Trigonal NaMnAlF6 from first principles

The starting structure is that of LiMgAlF6 (P321), with Mg replaced by Mn, and Li replaced by Na.

Method
VASP relaxed the atoms and the lattice in PBE+U, with PBE PAW potentials (F, Na_pv, Al, Mn_pv), a 520 eV cutoff, Gaussian smearing of 0.05 eV, U = 3.9 eV on Mn d and 3×3×5 k-points along the computed cell's own vectors. r2SCAN was run once at that geometry, with no U, from the same starting spins. The spins are collinear and spin–orbit coupling is left out, so no moment has an orbital part. An atom's moment is the part within a sphere round it, so the atoms' moments needn't add up to the cell's. In a test, such moments on V to Ni lay typically 0.2 to 0.4 μB from measured ordered moments. In a test, a search of spin orders like the one below ended with antiparallel spins for three in four known antiferromagnets, and with parallel ones for seven in eight ferromagnets.

Computing times, on virtual CPUs of a shared server
Method | k-points | Work | Runs | Total CPU time
PBE+U (VASP) | 3×3×5 | 1 cell of 27 atoms, relaxed | 3 | 1.7 h
r2SCAN (VASP) | 3×3×5 | 1 cell of 27 atoms, fixed geometry | 1 | 76 min
A total includes any relaxation, mostly from another method's geometry, and further runs for band edges, spin states, other properties or references, whose cells and meshes can differ.

The PBE+U formation energy is against the pure elements, each relaxed by the same method but with no U on Mn. It includes the fitted corrections of Wang et al. (2021) that the Materials Project uses: −0.462 eV for each F and −1.668 eV for each Mn. In a test on known compounds, such values lay typically 0.05 eV per atom from measured enthalpies, and over 0.18 in one case of ten. It doesn't show whether the crystal is stable against other compounds.

Structure
The crystal is trigonal (P321). Its 27-atom cell in JSON:
{"lattice_angstrom": [[8.9271, 0.0, 0.0], [-4.4636, 7.7311, 0.0], [0.0, 0.0, 4.8889]], "species": ["F", "F", "F", "F", "F", "F", "F", "F", "F", "F", "F", "F", "F", "F", "F", "F", "F", "F", "Na", "Na", "Na", "Al", "Al", "Al", "Mn", "Mn", "Mn"], "fractional": [[0.0827, 0.197, 0.2066], [0.1144, 0.9173, 0.2066], [0.803, 0.8856, 0.2066], [0.8856, 0.803, 0.7934], [0.9173, 0.1144, 0.7934], [0.197, 0.0827, 0.7934], [0.4399, 0.8606, 0.2748], [0.4207, 0.5601, 0.2748], [0.1394, 0.5793, 0.2748], [0.5793, 0.1394, 0.7252], [0.5601, 0.4207, 0.7252], [0.8606, 0.4399, 0.7252], [0.2167, 0.4739, 0.7119], [0.2573, 0.7833, 0.7119], [0.5261, 0.7427, 0.7119], [0.7427, 0.5261, 0.2881], [0.7833, 0.2573, 0.2881], [0.4739, 0.2167, 0.2881], [0.2948, 0.2948, 0.5], [0.0, 0.7052, 0.5], [0.7052, 0.0, 0.5], [0.0, 0.0, 0.0], [0.3333, 0.6667, 0.4945], [0.6667, 0.3333, 0.5055], [0.6355, 0.6355, 0.0], [0.0, 0.3645, 0.0], [0.3645, 0.0, 0.0]]}

Spin moments in μB, in the same order of atoms:
PBE+U: 0.02 0.02 0.02 0.02 0.02 0.02 0.02 0.02 0.02 0.02 0.02 0.02 0.02 0.02 0.02 0.02 0.02 0.02 0.00 0.00 0.00 0.00 0.00 0.00 4.70 4.70 4.70
r2SCAN: 0.02 0.02 0.02 0.02 0.02 0.02 0.02 0.02 0.02 0.02 0.02 0.02 0.02 0.02 0.02 0.02 0.02 0.02 0.00 0.00 0.00 0.00 0.00 0.00 4.65 4.65 4.65

Results
Net spin moment of the 27-atom cell: PBE+U gives 15.00 μB, r2SCAN gives 15.00 μB
Formation energy: PBE+U gives −3.411 eV/atom
Volume: PBE+U gives 12.50 Å³ per atom

In PBE+U the state given has parallel spins, and a gap at the computed k-points. Its spins started with sizes of 5 μB on Mn. The crystal was first relaxed from a start with parallel spins, and one other pattern of signs was then tried at that geometry. The first state is the one given. The other had antiparallel spins that don't cancel, with a net moment of 5.00 μB for this cell, and lay within 1 meV per atom of Mn of it, above or below. So small a difference leaves the true order open. The relaxation kept the symmetry of the atoms and their starting spins. Any distortions of under 0.02 Å were then averaged out.